Relaxed structures: Ag2HgSnSTe3

In Ag2HgSnSTe3, every Sn atom was replaced by Zr, Hf or Pb. Each began in the structure of Ag2HgSnSTe3, and the atoms and the lattice relaxed within its symmetry.

Ag2HgSnSTe3 (Cm), relaxed in TM (VASP):
{"group": "Cm", "cell": {"a": 8.836, "b": 8.848, "c": 7.504, "beta": 125.79}, "sites": [["Ag", "4b", 0.0393, 0.2117, 0.995], ["Hg", "2a", 0.428, 0, 0.5009], ["S", "2a", 0.3504, 0.5, 0.7469], ["Sn", "2a", 0.484, 0.5, 0.5447], ["Te", "2a", 0.3762, 0, 0.8298], ["Te", "4b", 0.4131, 0.2564, 0.271]]}

Ag2HgSnSTe3 (Cm), relaxed in r2SCANh (our DFT code):
{"group": "Cm", "cell": {"a": 8.787, "b": 8.96, "c": 7.684, "beta": 124.39}, "sites": [["Ag", "4b", 0.0095, 0.2207, 0.9994], ["Hg", "2a", 0.4946, 0, 0.5244], ["S", "2a", 0.3758, 0.5, 0.7543], ["Sn", "2a", 0.4954, 0.5, 0.5359], ["Te", "2a", 0.3801, 0, 0.8016], ["Te", "4b", 0.3893, 0.2567, 0.2697]]}

Ag2HgSnSTe3 (Cm), relaxed in LDA (CP2K):
{"group": "Cm", "cell": {"a": 8.681, "b": 8.861, "c": 7.516, "beta": 124.62}, "sites": [["Ag", "4b", 0.0036, 0.2229, 0.998], ["Hg", "2a", 0.0135, 0.5, 0.5329], ["S", "2a", 0.3806, 0.5, 0.7657], ["Sn", "2a", 0.4944, 0.5, 0.5329], ["Te", "2a", 0.3837, 0, 0.8021], ["Te", "4b", 0.382, 0.2537, 0.2624]]}

Ag2HgZrSTe3 (Cm), relaxed in PBEsol (our DFT code):
{"group": "Cm", "cell": {"a": 8.833, "b": 8.812, "c": 7.411, "beta": 124.33}, "sites": [["Ag", "4b", 0.0197, 0.2158, 0.997], ["Hg", "2a", 0.4785, 0, 0.5066], ["S", "2a", 0.3575, 0.5, 0.7529], ["Te", "2a", 0.3856, 0, 0.8077], ["Te", "4b", 0.3887, 0.2672, 0.2642], ["Zr", "2a", 0.0049, 0, 0.5647]]}

Ag2HgHfSTe3 (Cm), relaxed in PBEsol (our DFT code):
{"group": "Cm", "cell": {"a": 8.806, "b": 8.842, "c": 7.378, "beta": 124.3}, "sites": [["Ag", "4b", 0.0199, 0.2165, 0.996], ["Hf", "2a", 0.0039, 0, 0.5619], ["Hg", "2a", 0.4769, 0, 0.5066], ["S", "2a", 0.3595, 0.5, 0.7518], ["Te", "2a", 0.3829, 0, 0.8086], ["Te", "4b", 0.3902, 0.2674, 0.2667]]}

Ag2HgHfSTe3 (Cm), relaxed in r2SCANh (our DFT code):
{"group": "Cm", "cell": {"a": 8.855, "b": 8.968, "c": 7.61, "beta": 124.27}, "sites": [["Ag", "4b", 0.0165, 0.2186, 0.9994], ["Hf", "2a", 0.0027, 0, 0.5527], ["Hg", "2a", 0.4676, 0, 0.503], ["S", "2a", 0.3715, 0.5, 0.749], ["Te", "2a", 0.3816, 0, 0.8028], ["Te", "4b", 0.3935, 0.2646, 0.274]]}

Ag2HgPbSTe3 (Cm), relaxed in PBEsol (our DFT code):
{"group": "Cm", "cell": {"a": 8.873, "b": 9.018, "c": 7.616, "beta": 125.17}, "sites": [["Ag", "4b", 0.001, 0.2254, 0.9993], ["Hg", "2a", 0.0205, 0.5, 0.5382], ["Pb", "2a", 0.4939, 0.5, 0.5292], ["S", "2a", 0.3777, 0.5, 0.7778], ["Te", "2a", 0.3976, 0, 0.807], ["Te", "4b", 0.3758, 0.2418, 0.2517]]}

Ag2HgPbSTe3 (Cm), relaxed in TM (VASP):
{"group": "Cm", "cell": {"a": 8.863, "b": 9.035, "c": 7.526, "beta": 125.91}, "sites": [["Ag", "4b", 0.4589, 0.2835, 0.9913], ["Hg", "2a", 0.0655, 0, 0.5129], ["Pb", "2a", 0.0596, 0.5, 0.5352], ["S", "2a", 0.4154, 0.5, 0.7659], ["Te", "2a", 0.4463, 0, 0.8322], ["Te", "4b", 0.3532, 0.2532, 0.2627]]}

Ag2HgPbSTe3 (Cm), relaxed in LDA (CP2K):
{"group": "Cm", "cell": {"a": 8.771, "b": 8.931, "c": 7.568, "beta": 124.92}, "sites": [["Ag", "4b", 0.0001, 0.2248, 0.9984], ["Hg", "2a", 0.0219, 0.5, 0.5373], ["Pb", "2a", 0.4944, 0.5, 0.53], ["S", "2a", 0.3795, 0.5, 0.7762], ["Te", "2a", 0.3938, 0, 0.8037], ["Te", "4b", 0.3768, 0.245, 0.2552]]}
